Relaxed structures from a DFT study of Ti on Cu's site in Cu2O (Pn-3m)

They can include metastable forms and reference structures, such as a clean host or a free molecule. Learned potentials proposed many of the starting structures, and made any amorphous part.

A periodic cell (Cu35O18Ti, charge +1), relaxed in HSE06:
54
Lattice="0 -4.2466 -8.4931 -8.4931 0 4.2466 -4.2466 8.4931 0" pbc="T T T"
Ti -4.559 3.975 -7.546
O -3.024 0.729 -7.449
Cu -4.407 -2.037 -6.416
Cu -6.386 0.054 -6.374
Cu -1.972 -0.195 -6.298
Cu -3.97 1.823 -6.251
Cu -6.829 4.378 -6.257
O -5.153 3.337 -5.784
O -9.614 3.169 -5.289
O -5.338 -0.967 -5.246
O -0.925 -1.115 -5.118
Cu -6.197 2.272 -4.558
Cu -4.249 4.29 -4.393
Cu -6.416 -2.109 -4.262
Cu -8.395 0.105 -4.281
Cu -8.545 4.245 -4.26
Cu -2.11 -2.141 -4.176
Cu -4.188 0.017 -4.199
Cu -10.579 1.995 -4.206
O -7.231 1.238 -3.377
O -7.461 -3.253 -3.224
O -7.508 5.324 -3.193
O -3.067 0.978 -3.098
Cu -6.379 0.051 -2.24
Cu -8.368 2.128 -2.215
Cu -4.207 2.102 -2.179
Cu -10.559 4.09 -2.216
Cu -6.392 4.268 -2.193
Cu -8.452 -2.059 -2.142
Cu -8.606 6.338 -2.127
Cu -1.988 0.052 -1.893
Cu -4.225 6.411 -1.921
O -5.327 3.181 -1.191
O -5.507 -1.142 -1.119
O -9.501 3.064 -1.09
O -5.161 7.533 -0.719
Cu -4.469 -0.012 -0.1
Cu -6.377 2.169 -0.054
Cu -4.217 4.12 -0.059
Cu -10.548 2.033 0.024
Cu -2.171 2.155 0.003
Cu -8.528 4.201 -0.017
Cu -10.761 6.314 0.032
Cu -6.426 6.353 -0.01
Cu -8.422 0.039 0.138
O -3.481 1.156 0.908
O -7.505 5.307 1.043
O -7.395 1.18 1.132
O -11.823 5.279 1.135
Cu -8.547 6.393 2.108
Cu -6.387 0.035 2.154
Cu -8.481 2.229 2.171
Cu -10.659 4.26 2.157
O -9.539 3.263 3.246

A periodic cell (Cu35O18Ti, charge +1, net moment 2 μB), relaxed in HSE06:
54
Lattice="0 -4.2466 -8.4931 -8.4931 0 4.2466 -4.2466 8.4931 0" pbc="T T T"
Ti -4.274 4.231 -8.459
O -3.187 1.087 -7.445
Cu -4.22 -2.131 -6.417
Cu -2.141 0.01 -6.383
Cu -4.254 2.148 -6.368
Cu -6.354 4.224 -6.377
O -5.262 -1.039 -5.373
O -1.082 -1.069 -5.339
O -9.564 3.231 -5.276
O -5.299 3.201 -5.268
Cu -6.324 -2.091 -4.307
Cu -4.233 0.019 -4.276
Cu -2.11 -2.12 -4.246
Cu -8.497 0.005 -4.242
Cu -6.37 2.145 -4.218
Cu -2.129 2.129 -4.237
Cu -10.618 2.16 -4.234
Cu -4.21 4.244 -4.217
Cu -8.47 4.271 -4.219
O -7.374 -3.141 -3.2
O -7.454 1.082 -3.188
O -3.201 1.077 -3.184
O -7.388 5.314 -3.162
Cu -6.392 0.007 -2.151
Cu -2.137 -0.004 -2.15
Cu -4.221 6.341 -2.151
Cu -8.469 -2.107 -2.125
Cu -4.233 -2.121 -2.14
Cu -8.495 2.129 -2.104
Cu -4.262 2.128 -2.121
Cu -10.595 4.25 -2.118
Cu -6.346 4.242 -2.099
O -5.331 -1.072 -1.115
O -5.323 7.39 -1.103
O -9.554 3.184 -1.042
O -5.303 3.175 -1.034
Cu -8.513 -0.009 -0.032
Cu -4.265 -0.032 -0.04
Cu -6.386 2.11 -0.003
Cu -2.122 2.076 0.004
Cu -4.241 4.243 0.01
Cu -8.499 4.253 0.023
Cu -10.596 6.356 -0.025
Cu -6.38 6.367 0.033
O -7.451 1.039 1.041
O -3.185 1.005 1.035
O -11.611 5.294 1.07
O -7.465 5.329 1.098
Cu -6.388 0.012 2.133
Cu -8.489 2.098 2.131
Cu -10.575 4.22 2.141
Cu -6.372 4.263 2.113
Cu -8.518 6.391 2.161
O -9.545 3.148 3.222

A periodic cell (Cu35O18Ti, charge +3), relaxed in DD-RSH-CAM:
54
Lattice="0 -4.2466 -8.4931 -8.4931 0 4.2466 -4.2466 8.4931 0" pbc="T T T"
Ti -4.433 3.833 -7.568
O -3.112 0.959 -7.532
Cu -4.367 -2.03 -6.445
Cu -2.022 -0.051 -6.422
Cu -6.405 0.065 -6.362
Cu -6.672 4.381 -6.371
Cu -4.103 1.694 -6.141
O -5.116 3.381 -5.83
O -0.992 -1.063 -5.28
O -5.323 -0.96 -5.291
O -9.589 3.255 -5.269
Cu -6.211 2.272 -4.519
Cu -4.204 4.306 -4.367
Cu -6.425 -2.111 -4.3
Cu -8.41 0.066 -4.271
Cu -8.469 4.295 -4.258
Cu -2.07 -2.102 -4.239
Cu -4.208 0.006 -4.21
Cu -2.088 2.039 -4.248
Cu -10.605 2.146 -4.226
O -7.277 1.208 -3.362
O -7.493 -3.316 -3.243
O -7.404 5.348 -3.204
O -3.084 0.97 -3.132
Cu -6.383 0.025 -2.258
Cu -8.407 -2.051 -2.159
Cu -4.29 -2.146 -2.16
Cu -8.388 2.126 -2.201
Cu -4.218 2.087 -2.2
Cu -6.337 4.252 -2.196
Cu -10.484 4.253 -2.141
Cu -1.967 0.029 -1.941
Cu -4.191 6.441 -1.95
O -5.456 -1.147 -1.163
O -5.315 3.147 -1.172
O -9.529 3.081 -1.093
O -5.144 7.536 -0.657
Cu -4.414 -0.028 -0.124
Cu -6.393 2.136 -0.058
Cu -4.233 4.184 -0.107
Cu -2.165 2.126 0.014
Cu -8.534 4.187 0.006
Cu -10.706 6.325 0.003
Cu -6.45 6.333 0.003
Cu -8.473 0.024 0.051
O -3.398 1.119 0.924
O -7.44 1.131 1.089
O -11.741 5.303 1.135
O -7.532 5.313 1.079
Cu -6.392 0.062 2.139
Cu -8.561 6.413 2.14
Cu -8.493 2.167 2.172
Cu -10.623 4.234 2.169
O -9.54 3.191 3.278

A periodic cell (Cu35O18Ti, charge +2, net moment 1 μB), relaxed in DD-RSH-CAM:
54
Lattice="0 -4.2466 -8.4931 -8.4931 0 4.2466 -4.2466 8.4931 0" pbc="T T T"
Ti -4.594 3.972 -7.593
O -3.068 0.918 -7.529
Cu -4.384 -2.013 -6.403
Cu -1.999 -0.066 -6.417
Cu -6.831 4.383 -6.249
Cu -4.085 1.72 -6.129
O -5.175 3.395 -5.836
O -9.537 3.231 -5.308
O -0.989 -1.055 -5.248
O -5.346 -0.968 -5.243
Cu -6.217 2.304 -4.531
Cu -4.239 4.305 -4.399
Cu -6.41 -2.15 -4.267
Cu -8.403 0.08 -4.271
Cu -10.53 2.065 -4.279
Cu -2.084 -2.102 -4.219
Cu -4.242 0.035 -4.181
Cu -2.087 1.986 -4.244
Cu -8.478 4.278 -4.241
O -7.253 1.23 -3.365
O -7.466 -3.301 -3.205
O -7.431 5.349 -3.181
O -3.09 0.963 -3.093
Cu -6.36 0.073 -2.232
Cu -8.385 2.133 -2.212
Cu -4.209 2.098 -2.16
Cu -6.348 4.261 -2.181
Cu -4.294 -2.132 -2.127
Cu -8.396 -2.032 -2.138
Cu -10.526 4.177 -2.148
Cu -4.185 6.393 -1.976
Cu -1.958 0.015 -1.914
O -5.304 3.178 -1.151
O -5.442 -1.105 -1.136
O -9.537 3.042 -1.083
O -5.126 7.459 -0.718
Cu -4.419 0.019 -0.093
Cu -4.21 4.184 -0.075
Cu -8.444 0.031 0.046
Cu -2.121 2.127 0.045
Cu -6.382 2.152 -0.046
Cu -8.528 4.154 -0.011
Cu -6.415 6.269 -0.034
Cu -10.71 6.363 0.01
O -3.427 1.19 0.93
O -7.42 1.129 1.098
O -11.743 5.288 1.094
O -7.527 5.279 1.05
Cu -6.364 0.038 2.127
Cu -6.402 4.28 2.118
Cu -8.532 6.4 2.09
Cu -8.482 2.165 2.167
Cu -10.629 4.235 2.158
O -9.527 3.191 3.261

A periodic cell (Cu35O18Ti, charge +1), relaxed in DD-RSH-CAM:
54
Lattice="0 -4.2466 -8.4931 -8.4931 0 4.2466 -4.2466 8.4931 0" pbc="T T T"
O -3.008 0.714 -7.485
Ti -4.552 3.967 -7.542
Cu -4.417 -2.024 -6.429
Cu -6.394 0.047 -6.359
Cu -1.975 -0.196 -6.312
Cu -3.953 1.784 -6.25
Cu -6.842 4.406 -6.257
O -5.125 3.342 -5.812
O -9.583 3.188 -5.28
O -5.341 -0.972 -5.241
O -0.944 -1.101 -5.114
Cu -6.199 2.267 -4.57
Cu -4.234 4.304 -4.399
Cu -6.429 -2.125 -4.268
Cu -8.399 0.1 -4.295
Cu -2.107 -2.127 -4.158
Cu -4.202 0.014 -4.196
Cu -10.565 1.999 -4.22
Cu -8.523 4.252 -4.246
O -7.242 1.224 -3.383
O -7.473 -3.272 -3.209
O -7.495 5.327 -3.182
O -3.087 0.988 -3.11
Cu -6.386 0.044 -2.248
Cu -8.364 2.114 -2.211
Cu -4.224 2.109 -2.191
Cu -10.533 4.093 -2.203
Cu -6.388 4.262 -2.193
Cu -4.354 -2.153 -2.127
Cu -8.458 -2.053 -2.13
Cu -2.008 0.065 -1.886
Cu -4.212 6.427 -1.901
O -5.337 3.177 -1.19
O -5.505 -1.141 -1.13
O -9.484 3.052 -1.078
O -5.178 7.542 -0.692
Cu -4.48 0 -0.113
Cu -4.211 4.111 -0.077
Cu -10.546 2.033 0.027
Cu -6.385 2.161 -0.049
Cu -2.178 2.164 -0.011
Cu -8.521 4.188 -0.003
Cu -10.757 6.322 0.025
Cu -6.442 6.35 0.012
Cu -8.433 0.037 0.141
O -3.504 1.177 0.885
O -7.398 1.16 1.139
O -11.813 5.298 1.138
O -7.513 5.297 1.064
Cu -10.651 4.266 2.146
Cu -8.541 6.395 2.119
Cu -6.381 0.036 2.17
Cu -8.478 2.208 2.174
O -9.531 3.259 3.226

A periodic cell (Cu35O18Ti, charge +1, net moment 2 μB), relaxed in DD-RSH-CAM:
54
Lattice="0 -4.2466 -8.4931 -8.4931 0 4.2466 -4.2466 8.4931 0" pbc="T T T"
O -3.181 1.082 -7.443
Cu -4.238 -2.128 -6.402
Cu -2.138 0.017 -6.364
Cu -4.245 2.144 -6.381
Cu -6.345 4.225 -6.401
O -5.271 -1.038 -5.357
O -1.076 -1.057 -5.315
O -9.546 3.213 -5.296
O -5.303 3.196 -5.301
Cu -6.329 -2.1 -4.287
Cu -4.241 0.019 -4.268
Cu -2.119 -2.106 -4.235
Cu -8.492 0.004 -4.245
Cu -6.363 2.127 -4.239
Cu -2.127 2.129 -4.238
Cu -10.631 2.178 -4.232
Cu -4.216 4.239 -4.241
Cu -8.467 4.265 -4.229
O -7.388 -3.148 -3.178
O -7.446 1.079 -3.186
O -3.208 1.083 -3.19
O -7.398 5.318 -3.162
Cu -6.378 0.001 -2.158
Cu -8.49 -2.101 -2.12
Cu -4.237 -2.121 -2.135
Cu -2.146 0.007 -2.142
Cu -8.491 2.119 -2.11
Cu -4.256 2.132 -2.12
Cu -10.584 4.241 -2.115
Cu -6.358 4.248 -2.092
Cu -4.217 6.346 -2.148
O -5.326 -1.074 -1.107
O -5.324 7.395 -1.101
O -9.539 3.171 -1.042
O -5.302 3.175 -1.046
Cu -8.511 0.002 -0.007
Cu -4.267 -0.023 -0.027
Cu -6.384 2.126 0.006
Cu -2.106 2.061 -0.005
Cu -8.496 4.243 0.019
Cu -4.246 4.244 0.009
Cu -10.596 6.344 -0.03
Cu -6.39 6.358 0.019
Ti -4.244 8.487 0.001
O -7.439 1.048 1.063
O -3.197 1.025 1.055
O -11.633 5.293 1.056
O -7.462 5.31 1.094
Cu -8.493 2.101 2.143
Cu -10.585 4.222 2.121
Cu -6.369 4.258 2.116
Cu -8.501 6.382 2.149
Cu -6.388 0.015 2.151
O -9.552 3.159 3.212
